Crystal record: AuCuPdSn (P3m1)

The starting structure is that of AuSn (P6_3/mmc), with 1/2 of the Au replaced by Cu and 1/2 of the Sn replaced by Pd in one ordered arrangement.

How was it computed?
VASP relaxed the cell in PBEsol, with PBE PAW potentials (Cu, Pd, Sn_d, Au), a 500 eV cutoff, Gaussian smearing of 0.1 eV. A copy was also relaxed with the machine-learned potential PET-OMat-S.

Computing times, on virtual CPUs of a shared server
Method | k-points | One run
PBEsol (VASP) | 10×10×7 | 2.5 min on 1 CPU
PET-OMat-S | n/a | under 1 s on 1 CPU
One run is the wall time to compute the 4-atom cell from scratch, at fixed geometry with those k-points, plus any analysis of its bands, orbitals and charges, which differs between methods.

A machine-learned potential finds that this structure, once disturbed, distorts and gains at least 156 meV per atom. The density of states is a broadened average over interpolated bands, and can be 20% or more from the value at the Fermi level itself. The Fermi velocity is from interpolated bands, which at times puts it 10 to 20% too low.

Where are the atoms?
The crystal is trigonal (P3m1). Its primitive cell in extended XYZ format, in Å:
4
Lattice="4.0635 0 0 -2.0317 3.5191 0 0 0 5.1014" pbc="T T T"
Cu 0 2.346 0.025
Pd 2.032 1.173 1.003
Sn 0 0 4.091
Au 0 2.346 2.533

What is known of its stability?
At 0 K, PET-OMat-S finds almost no stiffness against one strain.

What does the calculation predict?
Method | Formation energy (eV/atom) | Volume per atom (Å³) | Density of states at E_F (states/eV per atom) | Mean Fermi velocity (10⁵ m/s)
PBEsol | −0.010 | 18.24 | 0.44 | 7.2
PET-OMat-S | −0.047 | 19.20 | n/a | n/a

It has no band gap in PBEsol.